Computed properties of MgGeAsP (I212121)

MgGeAsP was modelled from MgSiAs2 (I-42d) by replacing Si by Ge, then making a 1 + 1 superlattice of As and P (001) planes (on the ordered crystal's own axes).

How was it computed?
VASP relaxed the cell in r2SCAN, with PBE PAW potentials (Mg, P, Ge_d, As), a 500 eV cutoff, Gaussian smearing of 0.02 eV. That geometry also served for the hybrid HSE06@PBE (GPAW). A copy was also relaxed with PBEsol (GPAW).

Computing times, on virtual CPUs of a shared server
Method | k-points | One run
r2SCAN (VASP) | 5×5×5 | not given
r2SCAN (GPAW) | 5×5×5 | 4.4 min on 2 CPUs
PBEsol (GPAW) | 5×5×5 | 2.6 min on 2 CPUs
GLLB-SC (GPAW) | 5×5×5 | 74 s on 2 CPUs
HSE06@PBE (GPAW) | 3×3×3 | 79 s on 2 CPUs
One run is the wall time to compute the 8-atom cell from scratch, at fixed geometry with those k-points, plus any analysis of its bands, orbitals and charges, which differs between methods.

The formation energy's elemental references include orthorhombic P. In r2SCAN, the conduction edge lies off the points of symmetry and was only roughly located, which at times puts the electron mass 10% or more off.

Where are the atoms?
data_MgGeAsP
_symmetry_space_group_name_H-M 'I212121'
_symmetry_Int_Tables_number 24
_cell_length_a 5.811
_cell_length_b 5.892
_cell_length_c 10.867
_cell_angle_alpha 90
_cell_angle_beta 90
_cell_angle_gamma 90
loop_
_atom_site_label
_atom_site_fract_x
_atom_site_fract_y
_atom_site_fract_z
Mg1 0 0.25 0.8833
Ge1 0 0.25 0.3781
P1 0.25 0.5336 0
As1 0.2296 0 0.25

What does the calculation predict?
Band gap (eV): r2SCAN gives 1.58, HSE06@PBE gives 1.96, PBEsol gives 1.16
Formation energy (eV/atom): r2SCAN gives −0.378, PBEsol gives −0.262
Volume per atom (Å³): r2SCAN gives 23.25, PBEsol gives 23.28
Harmonic-mean electron mass (m_e): r2SCAN gives 0.402
Harmonic-mean hole mass (m_e): r2SCAN gives 0.25, PBEsol gives 0.20

In r2SCAN the gap is indirect; the valence edge is mainly As p and P p. Local-orbital PBE in the program CP2K disagrees on the harmonic-mean electron mass, giving 0.094 m_e.

What is known of its stability?
At 0 K, the machine-learned potential MACE-MPA-0 finds no imaginary vibration in a supercell of 64 atoms.